Relaxed structures: LaCoGa6

In LaCoGa6, one Ga atom in 24 (next to 2 Co and 3 Ga) was replaced by Al, Ge or In. All runs used one cell of 32 atoms, in which the atoms and the lattice relaxed.

LaCoGa6 (P4/mmm), relaxed in HISS:
{"group": "P4/mmm", "cell": {"a": 4.196, "c": 8.031}, "sites": [["Co", "1b", 0, 0, 0.5], ["Ga", "2h", 0.5, 0.5, 0.1508], ["Ga", "4i", 0, 0.5, 0.3413], ["La", "1a", 0, 0, 0]]}

Al substituting for Ga (next to 2 Co and 3 Ga) in LaCoGa6 (P4/mmm), 1 in 24, relaxed in r2SCAN:
32
Lattice="0 8.435 0 -8.4404 0 0 4.2202 4.2175 8.0427" pbc="T T T"
La -4.22 4.217 0.004
La -4.22 8.435 0.004
Ga -6.342 2.109 1.205
Ga -2.099 2.109 1.205
Ga -6.332 6.326 1.224
Ga -2.108 6.326 1.224
Ga -4.22 2.109 2.722
Ga -6.349 4.202 2.738
Ga -2.091 4.202 2.738
Ga -4.22 6.326 2.734
Ga 0 6.326 2.749
Ga -6.349 8.451 2.738
Ga -2.091 8.451 2.738
Al 0 2.109 2.778
Co -4.22 4.216 4.011
Co 0 4.212 4.034
Co -4.22 8.437 4.011
Co 0 8.44 4.034
Ga -2.115 4.214 5.3
Ga 2.115 4.214 5.3
Ga -4.22 6.326 5.294
Ga 0 6.326 5.313
Ga -2.115 8.439 5.3
Ga 2.115 8.439 5.3
Ga -4.22 10.544 5.292
Ga 0 10.544 5.329
Ga -2.11 6.326 6.819
Ga 2.11 6.326 6.819
Ga -2.112 10.544 6.833
Ga 2.112 10.544 6.833
La -4.22 4.215 8.032
La -4.22 8.437 8.032

Al substituting for Ga (next to 2 Co and 3 Ga) in LaCoGa6 (P4/mmm), 1 in 24, relaxed in PBEsol:
32
Lattice="0 8.3658 0 -8.3726 0 0 4.1863 4.1829 8.0155" pbc="T T T"
La -4.186 0 0.001
La -4.186 4.183 0.001
Ga -6.29 2.091 1.194
Ga -2.082 2.091 1.194
Ga -6.282 6.274 1.212
Ga -2.091 6.274 1.212
Ga -4.186 2.091 2.705
Ga -6.296 4.168 2.722
Ga -2.076 4.168 2.722
Ga -4.186 6.274 2.717
Ga 0 6.274 2.733
Ga -6.296 8.381 2.722
Ga -2.076 8.381 2.722
Al 0 2.091 2.763
Co -4.186 4.181 3.996
Co 0 4.181 4.022
Co -4.186 8.367 3.996
Co 0 8.368 4.022
Ga -2.098 4.179 5.289
Ga 2.098 4.179 5.289
Ga -4.186 6.274 5.282
Ga 0 6.274 5.304
Ga -2.098 8.369 5.289
Ga 2.098 8.369 5.289
Ga -4.186 10.457 5.28
Ga 0 10.457 5.319
Ga -2.095 6.274 6.804
Ga 2.095 6.274 6.804
Ga -2.097 10.457 6.816
Ga 2.097 10.457 6.816
La -4.186 4.18 8.004
La -4.186 8.369 8.004

Al substituting for Ga (next to 2 Co and 3 Ga) in LaCoGa6 (P4/mmm), 1 in 24, relaxed in HISS:
32
Lattice="0 8.3779 0 -8.39 0 0 4.195 4.189 8.0434" pbc="T T T"
La -4.195 4.189 0.004
La -4.195 8.378 0.004
Ga -6.303 2.094 1.202
Ga -2.087 2.094 1.202
Ga -6.294 6.283 1.219
Ga -2.096 6.283 1.219
Ga -4.195 2.094 2.727
Ga -6.307 4.174 2.742
Ga -2.083 4.174 2.742
Ga -4.195 6.283 2.739
Ga -6.307 8.393 2.742
Ga -2.083 8.393 2.742
Al 0 2.094 2.79
Ga 0 6.283 2.754
Co -4.195 4.188 4.011
Co 0 4.179 4.03
Co -4.195 8.379 4.011
Co 0 8.388 4.03
Ga -2.101 4.186 5.293
Ga 2.101 4.186 5.293
Ga -4.195 6.283 5.29
Ga 0 6.283 5.307
Ga -2.101 8.381 5.293
Ga 2.101 8.381 5.293
Ga -4.195 10.472 5.287
Ga 0 10.472 5.329
Ga -2.097 6.283 6.824
Ga 2.097 6.283 6.824
Ga -2.102 10.472 6.837
Ga 2.102 10.472 6.837
La -4.195 4.187 8.036
La -4.195 8.38 8.036

Al substituting for Ga (next to 2 Co and 3 Ga) in LaCoGa6 (P4/mmm), 1 in 24, relaxed in HSE06:
32
Lattice="0 8.4115 0 -8.4206 0 0 4.2103 4.2058 8.1141" pbc="T T T"
La -4.21 4.206 0.003
La -4.21 8.412 0.003
Ga -6.329 2.103 1.209
Ga -2.091 2.103 1.209
Ga -6.317 6.309 1.225
Ga -2.103 6.309 1.225
Ga -4.21 2.103 2.749
Al 0 2.103 2.81
Ga -6.331 4.19 2.767
Ga -2.09 4.19 2.767
Ga -4.21 6.309 2.762
Ga 0 6.309 2.778
Ga -6.331 8.428 2.767
Ga -2.09 8.428 2.767
Co -4.21 4.205 4.046
Co -4.21 8.413 4.046
Co 0 4.196 4.066
Co 0 8.421 4.066
Ga -2.109 4.203 5.342
Ga 2.109 4.203 5.342
Ga -4.21 6.309 5.337
Ga -2.109 8.414 5.342
Ga 2.109 8.414 5.342
Ga -4.21 10.514 5.334
Ga 0 6.309 5.354
Ga 0 10.514 5.373
Ga -2.106 6.309 6.891
Ga 2.106 6.309 6.891
Ga -2.109 10.514 6.902
Ga 2.109 10.514 6.902
La -4.21 4.204 8.105
La -4.21 8.414 8.105

Ge substituting for Ga (next to 2 Co and 3 Ga) in LaCoGa6 (P4/mmm), 1 in 24, relaxed in r2SCAN:
32
Lattice="0 8.4597 0 -8.4686 0 0 4.2343 4.2299 7.9926" pbc="T T T"
La 0 0.008 0.015
La -4.234 4.234 0.011
La 0 4.222 0.015
La -4.234 8.455 0.011
Ga -6.323 2.115 1.209
Ga -2.146 2.115 1.209
Ga -6.35 6.345 1.211
Ga -2.118 6.345 1.211
Ge 0 2.115 2.712
Ga -6.315 4.245 2.721
Ga -2.154 4.245 2.721
Ga -4.234 6.345 2.739
Ga 0 6.345 2.712
Ga -6.315 8.444 2.721
Ga -2.154 8.444 2.721
Ga -4.234 2.115 2.753
Co 0 4.176 3.937
Co 0 8.513 3.937
Co -4.234 4.233 4.014
Co -4.234 8.456 4.014
Ga 0 6.345 5.238
Ga -2.106 4.223 5.268
Ga 2.106 4.223 5.268
Ga -4.234 6.345 5.286
Ga -2.106 8.466 5.268
Ga 2.106 8.466 5.268
Ga -4.234 10.575 5.291
Ga 0 10.575 5.302
Ga -2.108 6.345 6.77
Ga 2.108 6.345 6.77
Ga -2.125 10.575 6.787
Ga 2.125 10.575 6.787

Ge substituting for Ga (next to 2 Co and 3 Ga) in LaCoGa6 (P4/mmm), 1 in 24, relaxed in PBEsol:
32
Lattice="0 8.3899 0 -8.4025 0 0 4.2012 4.195 7.9692" pbc="T T T"
La 0 0.009 0.012
La -4.201 4.2 0.001
La 0 4.186 0.012
La -4.201 8.385 0.001
Ga -6.271 2.097 1.198
Ga -2.131 2.097 1.198
Ga -6.299 6.292 1.202
Ga -2.103 6.292 1.202
Ga -4.201 2.097 2.739
Ge 0 2.097 2.697
Ga -6.268 4.208 2.706
Ga -2.135 4.208 2.706
Ga -4.201 6.292 2.725
Ga 0 6.292 2.696
Ga -6.268 8.377 2.706
Ga -2.135 8.377 2.706
Co 0 4.144 3.93
Co 0 8.44 3.93
Co -4.201 4.198 4.006
Co -4.201 8.387 4.006
Ga 0 6.292 5.229
Ga -2.09 4.189 5.26
Ga 2.09 4.189 5.26
Ga -4.201 6.292 5.279
Ga -2.09 8.396 5.26
Ga 2.09 8.396 5.26
Ga -4.201 10.487 5.283
Ga 0 10.487 5.296
Ga -2.092 6.292 6.758
Ga 2.092 6.292 6.758
Ga -2.111 10.487 6.774
Ga 2.111 10.487 6.774

Ge substituting for Ga (next to 2 Co and 3 Ga) in LaCoGa6 (P4/mmm), 1 in 24, relaxed in HISS:
32
Lattice="0 8.4057 0 -8.4113 0 0 4.2057 4.2028 7.9967" pbc="T T T"
La 0 0.008 0.013
La -4.206 4.207 0.005
La 0 4.195 0.013
La -4.206 8.402 0.005
Ga -6.285 2.101 1.208
Ga -2.127 2.101 1.208
Ga -6.305 6.304 1.208
Ga -2.106 6.304 1.208
Ge 0 2.101 2.721
Ga -6.27 4.219 2.732
Ga -2.141 4.219 2.732
Ga -4.206 6.304 2.749
Ga 0 6.304 2.72
Ga -6.27 8.389 2.732
Ga -2.141 8.389 2.732
Ga -4.206 2.101 2.763
Co 0 4.144 3.935
Co 0 8.465 3.935
Co -4.206 4.207 4.018
Co -4.206 8.402 4.018
Ga 0 6.304 5.236
Ga -2.093 4.195 5.263
Ga 2.093 4.195 5.263
Ga -4.206 6.304 5.279
Ga -2.093 8.414 5.263
Ga 2.093 8.414 5.263
Ga -4.206 10.507 5.284
Ga 0 10.507 5.295
Ga -2.096 6.304 6.78
Ga 2.096 6.304 6.78
Ga -2.11 10.507 6.795
Ga 2.11 10.507 6.795

Ge substituting for Ga (next to 2 Co and 3 Ga) in LaCoGa6 (P4/mmm), 1 in 24, relaxed in HSE06:
32
Lattice="0 8.4398 0 -8.4421 0 0 4.2211 4.2199 8.0653" pbc="T T T"
La 0 0.008 0.016
La -4.221 4.225 0.008
La 0 4.212 0.016
La -4.221 8.435 0.008
Ga -6.306 2.11 1.213
Ga -2.136 2.11 1.213
Ga -6.328 6.33 1.213
Ga -2.114 6.33 1.213
Ge 0 2.11 2.742
Ga 0 6.33 2.74
Ga -4.221 2.11 2.786
Ga -6.295 4.236 2.752
Ga -2.147 4.236 2.752
Ga -4.221 6.33 2.771
Ga -6.295 8.424 2.752
Ga -2.147 8.424 2.752
Co 0 4.162 3.969
Co 0 8.498 3.969
Co -4.221 4.223 4.051
Co -4.221 8.436 4.051
Ga -2.101 4.212 5.311
Ga 2.101 4.212 5.311
Ga -4.221 6.33 5.327
Ga 0 6.33 5.28
Ga -2.101 8.447 5.311
Ga 2.101 8.447 5.311
Ga -4.221 10.55 5.332
Ga 0 10.55 5.343
Ga -2.103 6.33 6.843
Ga 2.103 6.33 6.843
Ga -2.118 10.55 6.858
Ga 2.118 10.55 6.858

In substituting for Ga (next to 2 Co and 3 Ga) in LaCoGa6 (P4/mmm), 1 in 24, relaxed in r2SCAN:
32
Lattice="0 8.4793 0 -8.4749 0 0 4.2374 4.2396 8.0793" pbc="T T T"
Ga -6.275 2.12 1.186
Ga -2.2 2.12 1.186
Ga -6.368 6.359 1.218
Ga -2.107 6.359 1.218
In 0 2.12 2.714
Ga -4.237 6.359 2.742
Ga -4.237 2.12 2.763
Ga -6.349 4.265 2.76
Ga -2.126 4.265 2.76
Ga 0 6.359 2.774
Ga -6.349 8.454 2.76
Ga -2.126 8.454 2.76
Co -4.237 4.239 4.042
Co -4.237 8.48 4.042
Co 0 4.3 4.111
Co 0 8.419 4.111
Ga -2.127 4.242 5.329
Ga 2.127 4.242 5.329
Ga -4.237 6.359 5.31
Ga -2.127 8.477 5.329
Ga 2.127 8.477 5.329
Ga -4.237 10.599 5.32
Ga 0 6.359 5.364
Ga 0 10.599 5.394
Ga -2.129 6.359 6.848
Ga 2.129 6.359 6.848
Ga -2.128 10.599 6.859
Ga 2.128 10.599 6.859
La -4.237 4.231 8.028
La -4.237 8.487 8.028
La 0 4.228 8.053
La 0 8.49 8.053

In substituting for Ga (next to 2 Co and 3 Ga) in LaCoGa6 (P4/mmm), 1 in 24, relaxed in PBEsol:
32
Lattice="0 8.4123 0 -8.4046 0 0 4.2023 4.2061 8.0517" pbc="T T T"
Ga -6.218 2.103 1.176
Ga -2.186 2.103 1.176
Ga -6.316 6.309 1.206
Ga -2.089 6.309 1.206
In 0 2.103 2.692
Ga -6.296 4.23 2.742
Ga -2.109 4.23 2.742
Ga -4.202 6.309 2.727
Ga -6.296 8.389 2.742
Ga -2.109 8.389 2.742
Ga -4.202 2.103 2.754
Ga 0 6.309 2.758
Co -4.202 4.206 4.029
Co -4.202 8.412 4.029
Co 0 4.264 4.095
Co 0 8.355 4.095
Ga -2.109 4.207 5.318
Ga 2.109 4.207 5.318
Ga -4.202 6.309 5.298
Ga -2.109 8.411 5.318
Ga 2.109 8.411 5.318
Ga -4.202 10.515 5.313
Ga 0 6.309 5.356
Ga 0 10.515 5.373
Ga -2.114 6.309 6.832
Ga 2.114 6.309 6.832
Ga -2.109 10.515 6.842
Ga 2.109 10.515 6.842
La -4.202 4.199 8.003
La 0 4.195 8.025
La -4.202 8.42 8.003
La 0 8.424 8.025

In substituting for Ga (next to 2 Co and 3 Ga) in LaCoGa6 (P4/mmm), 1 in 24, relaxed in HISS:
32
Lattice="0 8.4265 0 -8.4174 0 0 4.2087 4.2133 8.0825" pbc="T T T"
Ga -6.238 2.107 1.186
Ga -2.179 2.107 1.186
Ga -6.324 6.32 1.214
Ga -2.093 6.32 1.214
In 0 2.107 2.723
Ga -4.209 2.107 2.771
Ga -6.303 4.237 2.762
Ga -2.114 4.237 2.762
Ga -4.209 6.32 2.756
Ga 0 6.32 2.779
Ga -6.303 8.402 2.762
Ga -2.114 8.402 2.762
Co -4.209 4.212 4.045
Co -4.209 8.427 4.045
Co 0 4.271 4.108
Co 0 8.368 4.108
Ga -2.11 4.217 5.324
Ga 2.11 4.217 5.324
Ga -4.209 6.32 5.312
Ga -2.11 8.423 5.324
Ga 2.11 8.423 5.324
Ga -4.209 10.533 5.319
Ga 0 6.32 5.355
Ga 0 10.533 5.386
Ga -2.112 6.32 6.858
Ga 2.112 6.32 6.858
Ga -2.111 10.533 6.865
Ga 2.111 10.533 6.865
La -4.209 4.206 8.033
La -4.209 8.434 8.033
La 0 4.204 8.061
La 0 8.436 8.061

In substituting for Ga (next to 2 Co and 3 Ga) in LaCoGa6 (P4/mmm), 1 in 24, relaxed in HSE06:
32
Lattice="0 8.4569 0 -8.4532 0 0 4.2266 4.2284 8.1535" pbc="T T T"
Ga -6.262 2.114 1.191
Ga -2.192 2.114 1.191
Ga -6.351 6.343 1.218
Ga -2.102 6.343 1.218
In 0 2.114 2.742
Ga -4.227 2.114 2.794
Ga -6.33 4.254 2.788
Ga -2.123 4.254 2.788
Ga -4.227 6.343 2.772
Ga 0 6.343 2.805
Ga -6.33 8.431 2.788
Ga -2.123 8.431 2.788
Co -4.227 4.228 4.08
Co 0 4.286 4.146
Co 0 8.399 4.146
Co -4.227 8.457 4.08
Ga -2.12 4.232 5.373
Ga 2.12 4.232 5.373
Ga -4.227 6.343 5.356
Ga 0 6.343 5.406
Ga -2.12 8.454 5.373
Ga 2.12 8.454 5.373
Ga -4.227 10.571 5.367
Ga 0 10.571 5.431
Ga -2.125 6.343 6.923
Ga 2.125 6.343 6.923
Ga -2.123 10.571 6.93
Ga 2.123 10.571 6.93
La -4.227 4.222 8.11
La 0 4.218 8.124
La -4.227 8.463 8.11
La 0 8.467 8.124
